Relaxed structures: MgTiSi2O7

In MgTiSi2O7, every Ti atom was replaced by Sn or Hf. Each began in the structure of MgTiSi2O7, and the atoms and the lattice relaxed within its symmetry.

MgTiSi2O7 (C2), relaxed in PBEsol (VASP):
{"group": "C2", "cell": {"a": 6.423, "b": 8.138, "c": 4.67, "beta": 103.87}, "sites": [["Mg", "2a", 0, 0.7017, 0], ["O", "2b", 0, 0.9397, 0.5], ["O", "4c", 0.1014, 0.5098, 0.2749], ["O", "4c", 0.1892, 0.1693, 0.232], ["O", "4c", 0.247, 0.3455, 0.812], ["Si", "4c", 0.2201, 0.9944, 0.4112], ["Ti", "2a", 0, 0.3208, 0]]}

MgTiSi2O7 (C2), relaxed in SCAN+rVV10 (VASP):
{"group": "C2", "cell": {"a": 6.419, "b": 8.097, "c": 4.645, "beta": 104.0}, "sites": [["Mg", "2a", 0, 0.7017, 0], ["O", "2b", 0, 0.9398, 0.5], ["O", "4c", 0.1037, 0.5102, 0.2753], ["O", "4c", 0.1898, 0.1684, 0.2327], ["O", "4c", 0.2471, 0.3456, 0.8102], ["Si", "4c", 0.2184, 0.9942, 0.4115], ["Ti", "2a", 0, 0.3216, 0]]}

MgSnSi2O7 (C2), relaxed in r2SCAN (VASP):
{"group": "C2", "cell": {"a": 6.49, "b": 8.375, "c": 4.686, "beta": 103.51}, "sites": [["Mg", "2a", 0, 0.6965, 0], ["O", "2b", 0, 0.966, 0.5], ["O", "4c", 0.1063, 0.5083, 0.2776], ["O", "4c", 0.2163, 0.1617, 0.2237], ["O", "4c", 0.246, 0.8423, 0.2056], ["Si", "4c", 0.2204, 0.997, 0.4088], ["Sn", "2a", 0, 0.3188, 0]]}

MgSnSi2O7 (C2), relaxed in PBEsol (VASP):
{"group": "C2", "cell": {"a": 6.467, "b": 8.41, "c": 4.701, "beta": 103.19}, "sites": [["Mg", "2a", 0, 0.6961, 0], ["O", "2b", 0, 0.9687, 0.5], ["O", "4c", 0.1034, 0.508, 0.2772], ["O", "4c", 0.2202, 0.1624, 0.2221], ["O", "4c", 0.2455, 0.8409, 0.2065], ["Si", "4c", 0.223, 0.9975, 0.4083], ["Sn", "2a", 0, 0.3178, 0]]}

MgHfSi2O7 (C2), relaxed in r2SCAN (VASP):
{"group": "C2", "cell": {"a": 6.496, "b": 8.404, "c": 4.713, "beta": 103.55}, "sites": [["Hf", "2a", 0, 0.3165, 0], ["Mg", "2a", 0, 0.6947, 0], ["O", "2b", 0, 0.977, 0.5], ["O", "4c", 0.105, 0.505, 0.2797], ["O", "4c", 0.2188, 0.1602, 0.2189], ["O", "4c", 0.244, 0.8431, 0.2065], ["Si", "4c", 0.2218, 0.9977, 0.4082]]}

MgHfSi2O7 (C2), relaxed in PBEsol (VASP):
{"group": "C2", "cell": {"a": 6.479, "b": 8.421, "c": 4.725, "beta": 103.36}, "sites": [["Hf", "2a", 0, 0.316, 0], ["Mg", "2a", 0, 0.6948, 0], ["O", "2b", 0, 0.978, 0.5], ["O", "4c", 0.1025, 0.5044, 0.2791], ["O", "4c", 0.2203, 0.1611, 0.2177], ["O", "4c", 0.2441, 0.8422, 0.2058], ["Si", "4c", 0.2238, 0.9979, 0.4077]]}

MgHfSi2O7 (C2), relaxed in SCAN+rVV10 (VASP):
{"group": "C2", "cell": {"a": 6.466, "b": 8.359, "c": 4.698, "beta": 103.47}, "sites": [["Hf", "2a", 0, 0.3154, 0], ["Mg", "2a", 0, 0.6947, 0], ["O", "2b", 0, 0.979, 0.5], ["O", "4c", 0.104, 0.5046, 0.2788], ["O", "4c", 0.2209, 0.1607, 0.2186], ["O", "4c", 0.2441, 0.8422, 0.2075], ["Si", "4c", 0.2229, 0.9979, 0.4088]]}

MgSnSi2O7 (C2), held on the lattice of MgTiSi2O7, relaxed in r2SCAN (VASP):
{"group": "C2", "cell": {"a": 6.44, "b": 8.128, "c": 4.658, "beta": 104.06}, "sites": [["Mg", "2a", 0, 0.6991, 0], ["O", "2b", 0, 0.9662, 0.5], ["O", "4c", 0.1045, 0.5103, 0.2751], ["O", "4c", 0.2215, 0.1637, 0.2253], ["O", "4c", 0.2484, 0.8382, 0.2105], ["Si", "4c", 0.2219, 0.9964, 0.4115], ["Sn", "2a", 0, 0.3176, 0]]}

MgSnSi2O7 (C2), held on the lattice of MgTiSi2O7, relaxed in PBEsol (VASP):
{"group": "C2", "cell": {"a": 6.423, "b": 8.137, "c": 4.67, "beta": 103.87}, "sites": [["Mg", "2a", 0, 0.6992, 0], ["O", "2b", 0, 0.9685, 0.5], ["O", "4c", 0.1016, 0.51, 0.2743], ["O", "4c", 0.2254, 0.1648, 0.2247], ["O", "4c", 0.2483, 0.8364, 0.2119], ["Si", "4c", 0.2243, 0.9968, 0.4114], ["Sn", "2a", 0, 0.3163, 0]]}
